Computed properties of WTi3S3Se5 (Pm)

This crystal was built from WMo3S3Se5 (Pm; itself made from MoSe2 by substitution) by replacing Mo by Ti.

Method
We optimised the atoms and lattice with plane-wave PBE+D3(BJ) in VASP, keeping the symmetry. We then ran r2SCAN+rVV10 (VASP) on the result.

Computing times, on virtual CPUs of a shared server
Method | k-points | One run
PBE+D3(BJ) (VASP) | 6×11×3 | 1.9 min on 8 CPUs
r2SCAN+rVV10 (VASP) | 6×11×3 | 4.4 min on 8 CPUs
One run is the wall time to compute the 12-atom cell from scratch, at fixed geometry with those k-points, plus any analysis of its bands, orbitals and charges, which differs between methods.

The density of states is a broadened average over interpolated bands, and can be 20% or more from the value at the Fermi level itself. The formation energy's elemental references include the S8 molecule.

Structure
The crystal is monoclinic (Pm). Its primitive cell in fractional coordinates:
a, b, c = 5.827, 3.336, 12.165 Å; α, β, γ = 90°, 90.8°, 90°
S 0.3399 0 0.8758
S 0.333 0 0.6285
S 0.1611 0.5 0.1215
Se 0.168 0.5 0.3877
Se 0.839 0.5 0.8841
Se 0.6668 0 0.378
Se 0.8364 0.5 0.6175
Se 0.6622 0 0.1133
Ti 0.1764 0.5 0.7544
Ti 0.3099 0 0.2446
Ti 0.6623 0 0.7486
W 0.8449 0.5 0.2459

Properties
Property | Method and value
Formation energy (eV/atom) | PBE+D3(BJ) gives −0.964
Volume per atom (Å³) | PBE+D3(BJ) gives 19.70
Density of states within 0.4 eV of E_F (states/eV per atom) | PBE+D3(BJ) gives 0.52, r2SCAN+rVV10 gives 0.43

It has no band gap in PBE+D3(BJ), and the states at the Fermi level are mainly Ti d and W d. Local-orbital vdW-DF in the program SIESTA disagrees on the volume per atom, giving 23.04 Å³. The tight-binding model GFN1-xTB has no result, as it relaxes the crystal to another structure.